Crystal record: LiYCl4 (C2/m)

LiYCl4 was built from CuBiCl4 (C2/m; itself made from CdCl2 by substitution) by replacing Cu by Li, then replacing Bi by Y.

VASP relaxed the cell in PBE+D3(BJ), with PBE PAW potentials (Li_sv, Cl, Y_sv), a 520 eV cutoff, Gaussian smearing of 0.02 eV. That geometry also served for G0W0@PBE (ABINIT). A copy was also relaxed with the machine-learned potential PET-MAD-S 1.6+D3(BJ).

Computing times, on virtual CPUs of a shared server
Method | k-points | One run
PBE+D3(BJ) (VASP) | 7×7×4 | not given
r2SCAN (GPAW) | 7×7×4 | 3 min on 8 CPUs
HSE06@PBE (GPAW) | 4×4×2 | 1.8 min on 2 CPUs
G0W0@PBE (ABINIT) | 3×3×2 | not given
PET-MAD-S 1.6+D3(BJ) | n/a | under 1 s on 1 CPU
One run is the wall time to compute the 6-atom cell from scratch, at fixed geometry with those k-points, plus any analysis of its bands, orbitals and charges, which differs between methods.

The G0W0@PBE k-mesh misses a band edge, which was reached by a step of 0.08 eV along the PBE+D3(BJ) bands.

The crystal is monoclinic (C2/m). Its primitive cell in POSCAR format:
LiYCl4
1.0
5.9568 -1.9488 0.0156
5.9568 1.9488 0.0156
-1.137 0 6.3898
Cl Li Y
4 1 1
Direct
0.8749 0.8749 0.6256
0.615 0.615 0.8752
0.385 0.385 0.1248
0.1251 0.1251 0.3744
0 0 0
0.5 0.5 0.5

Property | Method and value
Band gap (eV) | PBE+D3(BJ) gives 3.65, G0W0@PBE gives 6.49
Formation energy (eV/atom) | PBE+D3(BJ) gives −2.237, PET-MAD-S 1.6+D3(BJ) gives −2.477
Volume per atom (Å³) | PBE+D3(BJ) gives 24.74, PET-MAD-S 1.6+D3(BJ) gives 24.84
Mean static permittivity | PBE+D3(BJ) gives 8.2
Bulk modulus (GPa) | PBE+D3(BJ) gives 16, PET-MAD-S 1.6+D3(BJ) gives 17
Mean electronic permittivity | PBE+D3(BJ) gives 3.04

In PBE+D3(BJ) the gap is indirect; the valence edge is mainly Cl p; the conduction edge is mainly Y d. LDA in the program GPAW disagrees on the volume per atom, giving 22.98 Å³.

At 0 K, PBE+D3(BJ) finds no imaginary vibration at the zone centre.